Relaxed structures: TlCl

In TlCl, every Tl atom was replaced by K or In. Each began in the structure of TlCl, and the atoms and the lattice relaxed within its symmetry.

TlCl (Pm-3m), unstable to distortion according to a learned potential, relaxed in r2SCAN (VASP):
{"group": "Pm-3m", "cell": {"a": 3.835}, "sites": [["Cl", "1b", 0.5, 0.5, 0.5], ["Tl", "1a", 0, 0, 0]]}

TlCl (Pm-3m), unstable to distortion according to a learned potential, relaxed in PBEsol (GPAW):
{"group": "Pm-3m", "cell": {"a": 3.759}, "sites": [["Cl", "1b", 0.5, 0.5, 0.5], ["Tl", "1a", 0, 0, 0]]}

InCl (Pm-3m), unstable to distortion according to a learned potential, relaxed in r2SCAN (VASP):
{"group": "Pm-3m", "cell": {"a": 3.807}, "sites": [["Cl", "1b", 0.5, 0.5, 0.5], ["In", "1a", 0, 0, 0]]}

InCl (Pm-3m), unstable to distortion according to a learned potential, relaxed in PBEsol (GPAW):
{"group": "Pm-3m", "cell": {"a": 3.717}, "sites": [["Cl", "1b", 0.5, 0.5, 0.5], ["In", "1a", 0, 0, 0]]}

InCl (Pm-3m), unstable to distortion according to a learned potential, relaxed in PBE (Quantum ESPRESSO):
{"group": "Pm-3m", "cell": {"a": 3.847}, "sites": [["Cl", "1b", 0.5, 0.5, 0.5], ["In", "1a", 0, 0, 0]]}

KCl (Pm-3m), held on the lattice of TlCl, relaxed in r2SCAN (VASP):
{"group": "Pm-3m", "cell": {"a": 3.835}, "sites": [["Cl", "1b", 0.5, 0.5, 0.5], ["K", "1a", 0, 0, 0]]}

KCl (Pm-3m), held on the lattice of TlCl, relaxed in PBEsol (GPAW):
{"group": "Pm-3m", "cell": {"a": 3.759}, "sites": [["Cl", "1b", 0.5, 0.5, 0.5], ["K", "1a", 0, 0, 0]]}
